Relaxed structures: Zr2CSi

In Zr2CSi, every Zr atom was replaced by Ti, Hf or Ta. Each began in the structure of Zr2CSi, and the atoms and the lattice relaxed within its symmetry.

Ta2CSi (Pmmn), unstable to distortion according to a learned potential, relaxed in PBE:
{"group": "Pmmn", "origin": 2, "cell": {"a": 3.101, "b": 4.775, "c": 7.662}, "sites": [["C", "2b", 0.25, 0.75, 0.0905], ["Si", "2b", 0.25, 0.75, 0.5771], ["Ta", "2a", 0.25, 0.25, 0.1055], ["Ta", "2a", 0.25, 0.25, 0.7212]]}

Ti2CSi (Pmmn), held on the lattice of Zr2CSi, relaxed in r2SCAN:
{"group": "Pmmn", "origin": 2, "cell": {"a": 3.325, "b": 5.167, "c": 7.576}, "sites": [["C", "2b", 0.25, 0.75, 0.1061], ["Si", "2b", 0.25, 0.75, 0.6181], ["Ti", "2a", 0.25, 0.25, 0.0857], ["Ti", "2a", 0.25, 0.25, 0.7046]]}
